Relaxed structures: La2IrAu3Al4

In La2IrAu3Al4, one Au atom in 9 (4-fold site) was replaced by Ga or Ag. All runs used one cell of 30 atoms, in which the atoms and the lattice relaxed.

La2IrAu3Al4 (C222), relaxed in r2SCAN (VASP):
{"group": "C222", "cell": {"a": 6.192, "b": 6.239, "c": 10.467}, "sites": [["Al", "2c", 0, 0.5, 0.5], ["Al", "2d", 0, 0, 0.5], ["Al", "4k", 0.25, 0.25, 0.8788], ["Au", "2b", 0, 0.5, 0], ["Au", "4k", 0.25, 0.25, 0.6334], ["Ir", "2a", 0, 0, 0], ["La", "4k", 0.25, 0.25, 0.2459]]}

La2IrAu3Al4 (C222), relaxed in PBEsol (VASP):
{"group": "C222", "cell": {"a": 6.152, "b": 6.207, "c": 10.372}, "sites": [["Al", "2c", 0, 0.5, 0.5], ["Al", "2d", 0, 0, 0.5], ["Al", "4k", 0.25, 0.25, 0.877], ["Au", "2b", 0, 0.5, 0], ["Au", "4k", 0.25, 0.25, 0.6331], ["Ir", "2a", 0, 0, 0], ["La", "4k", 0.25, 0.25, 0.2449]]}

La2IrAu3Al4 (C222), relaxed in SOGGA (VASP):
{"group": "C222", "cell": {"a": 6.114, "b": 6.187, "c": 10.371}, "sites": [["Al", "2c", 0, 0.5, 0.5], ["Al", "2d", 0, 0, 0.5], ["Al", "4k", 0.25, 0.25, 0.8763], ["Au", "2b", 0, 0.5, 0], ["Au", "4k", 0.25, 0.25, 0.6334], ["Ir", "2a", 0, 0, 0], ["La", "4k", 0.25, 0.25, 0.2451]]}

Ga substituting for Au (4-fold site) in La2IrAu3Al4 (C222), 1 in 9, relaxed in r2SCAN (VASP):
{"group": "C222", "cell": {"a": 6.229, "b": 18.61, "c": 10.443}, "sites": [["Al", "2c", 0, 0.5, 0.5], ["Al", "2d", 0, 0, 0.5], ["Al", "4h", 0, 0.1659, 0.5], ["Al", "4h", 0, 0.3341, 0.5], ["Al", "4k", 0.25, 0.25, 0.8768], ["Al", "8l", 0.2471, 0.4161, 0.1215], ["Au", "4g", 0, 0.1658, 0], ["Au", "4k", 0.25, 0.25, 0.6318], ["Au", "8l", 0.2495, 0.0833, 0.3667], ["Ga", "2b", 0, 0.5, 0], ["Ir", "2a", 0, 0, 0], ["Ir", "4g", 0, 0.3313, 0], ["La", "4k", 0.25, 0.25, 0.2474], ["La", "8l", 0.247, 0.4181, 0.7585]]}

Ga substituting for Au (4-fold site) in La2IrAu3Al4 (C222), 1 in 9, relaxed in PBEsol (VASP):
{"group": "C222", "cell": {"a": 6.198, "b": 18.521, "c": 10.336}, "sites": [["Al", "2c", 0, 0.5, 0.5], ["Al", "2d", 0, 0, 0.5], ["Al", "4h", 0, 0.1656, 0.5], ["Al", "4h", 0, 0.3344, 0.5], ["Al", "4k", 0.25, 0.25, 0.8744], ["Al", "8l", 0.2469, 0.4158, 0.1224], ["Au", "4g", 0, 0.1664, 0], ["Au", "4k", 0.25, 0.25, 0.6308], ["Au", "8l", 0.2495, 0.0832, 0.3667], ["Ga", "2b", 0, 0.5, 0], ["Ir", "2a", 0, 0, 0], ["Ir", "4g", 0, 0.3308, 0], ["La", "4k", 0.25, 0.25, 0.2469], ["La", "8l", 0.2475, 0.4182, 0.7601]]}

Ga substituting for Au (4-fold site) in La2IrAu3Al4 (C222), 1 in 9, relaxed in SOGGA (VASP):
{"group": "C222", "cell": {"a": 6.17, "b": 18.439, "c": 10.332}, "sites": [["Al", "2c", 0, 0.5, 0.5], ["Al", "2d", 0, 0, 0.5], ["Al", "4h", 0, 0.1654, 0.5], ["Al", "4h", 0, 0.3347, 0.5], ["Al", "4k", 0.25, 0.25, 0.873], ["Al", "8l", 0.2468, 0.4156, 0.1227], ["Au", "4g", 0, 0.1667, 0], ["Au", "4k", 0.25, 0.25, 0.6303], ["Au", "8l", 0.2494, 0.0831, 0.3661], ["Ga", "2b", 0, 0.5, 0], ["Ir", "2a", 0, 0, 0], ["Ir", "4g", 0, 0.3305, 0], ["La", "4k", 0.25, 0.25, 0.2476], ["La", "8l", 0.2478, 0.4181, 0.7601]]}

Ag substituting for Au (4-fold site) in La2IrAu3Al4 (C222), 1 in 9, relaxed in r2SCAN (VASP):
{"group": "C222", "cell": {"a": 6.239, "b": 18.651, "c": 10.443}, "sites": [["Ag", "2b", 0, 0.5, 0], ["Al", "2c", 0, 0.5, 0.5], ["Al", "2d", 0, 0, 0.5], ["Al", "4h", 0, 0.166, 0.5], ["Al", "4h", 0, 0.3339, 0.5], ["Al", "4k", 0.25, 0.25, 0.8776], ["Al", "8l", 0.2474, 0.0845, 0.12], ["Au", "4g", 0, 0.1683, 0], ["Au", "4k", 0.25, 0.25, 0.6318], ["Au", "8l", 0.2497, 0.417, 0.3661], ["Ir", "2a", 0, 0, 0], ["Ir", "4g", 0, 0.3335, 0], ["La", "4k", 0.25, 0.25, 0.2473], ["La", "8l", 0.2496, 0.0837, 0.7551]]}

Ag substituting for Au (4-fold site) in La2IrAu3Al4 (C222), 1 in 9, relaxed in PBEsol (VASP):
{"group": "C222", "cell": {"a": 6.207, "b": 18.525, "c": 10.349}, "sites": [["Ag", "2b", 0, 0.5, 0], ["Al", "2c", 0, 0.5, 0.5], ["Al", "2d", 0, 0, 0.5], ["Al", "4h", 0, 0.1661, 0.5], ["Al", "4h", 0, 0.3338, 0.5], ["Al", "4k", 0.25, 0.25, 0.8761], ["Al", "8l", 0.2483, 0.0842, 0.1217], ["Au", "4g", 0, 0.1679, 0], ["Au", "4k", 0.25, 0.25, 0.6317], ["Au", "8l", 0.2498, 0.4169, 0.3663], ["Ir", "2a", 0, 0, 0], ["Ir", "4g", 0, 0.3334, 0], ["La", "4k", 0.25, 0.25, 0.2461], ["La", "8l", 0.2494, 0.0838, 0.7557]]}

Ag substituting for Au (4-fold site) in La2IrAu3Al4 (C222), 1 in 9, relaxed in SOGGA (VASP):
{"group": "C222", "cell": {"a": 6.187, "b": 18.42, "c": 10.344}, "sites": [["Ag", "2b", 0, 0.5, 0], ["Al", "2c", 0, 0.5, 0.5], ["Al", "2d", 0, 0, 0.5], ["Al", "4h", 0, 0.1661, 0.5], ["Al", "4h", 0, 0.3339, 0.5], ["Al", "4k", 0.25, 0.25, 0.8752], ["Al", "8l", 0.2486, 0.0842, 0.1224], ["Au", "4g", 0, 0.1679, 0], ["Au", "4k", 0.25, 0.25, 0.6318], ["Au", "8l", 0.2498, 0.417, 0.3661], ["Ir", "2a", 0, 0, 0], ["Ir", "4g", 0, 0.3332, 0], ["La", "4k", 0.25, 0.25, 0.2464], ["La", "8l", 0.2492, 0.0837, 0.7556]]}
